Crystal record: TiMoCN (R-3m)

This crystal was built from TiNbCN (R-3m; itself made from TiN by substitution) by replacing Nb by Mo.

The geometry is from r2SCAN (500 eV cutoff) under symmetry constraints. Single-point runs followed with the hybrid HSE06. Values from PBEsol follow a separate relaxation.

Computing times, on virtual CPUs of a shared AMD EPYC server
Method | k-points | One run
r2SCAN | 14×14×14 | 1.7 min on 1 CPU
PBEsol | 14×14×14 | 72 s on 1 CPU
r2SCAN+SOC | 14×14×14 | 2.5 min on 2 CPUs
HSE06 | 11×11×11 | 37 s on 12 CPUs
HISS+SOC | 11×11×11 | 3.3 min on 16 CPUs
One run is the wall time to compute the 8-atom cell from scratch, at fixed geometry with those k-points, plus any analysis of its bands, orbitals and charges, which differs between methods.

A machine-learned potential finds that this structure, once disturbed, distorts and gains at least 40 meV per atom. The formation energy's elemental references include diamond-cubic C. HSE06 tends to make a metal's bands too wide and its moments too large, so a GGA is often nearer to measurement. The density of states is a broadened average over interpolated bands, and can be 20% or more from the value at the Fermi level itself.

{"space_group": "R-3m (No. 166, hexagonal axes)", "abc_angstrom": [3.023, 3.023, 30.31], "angles": [90, 90, 120], "sites": [["C", "3b", 0, 0, 0.5], ["C", "3a", 0, 0, 0], ["N", "6c", 0, 0, 0.2521], ["Ti", "6c", 0, 0, 0.3741], ["Mo", "6c", 0, 0, 0.1244]]}

Property | Method and value
Formation energy (eV/atom) | r2SCAN gives −0.790, PBEsol gives −0.789
Volume per atom (Å³) | r2SCAN gives 9.99, PBEsol gives 9.78
Bulk modulus (GPa) | PBEsol gives 321
Density of states at E_F (states/eV per atom) | r2SCAN gives 0.48, HSE06 gives 0.38, PBEsol gives 0.48
Shear modulus (GPa) | PBEsol gives 156

It has no band gap in r2SCAN, and the states at the Fermi level are mainly Mo d and Ti d. It has none in HSE06 or HISS+SOC either. The machine-learned potential PET-OMAD-S disagrees on the shear modulus, giving 107 GPa.

At 0 K, PBEsol finds no imaginary vibration at the zone centre, though the machine-learned potential PET-OMAD-S finds it unstable, with imaginary vibration in a supercell of 32 atoms (down to 241i cm⁻¹).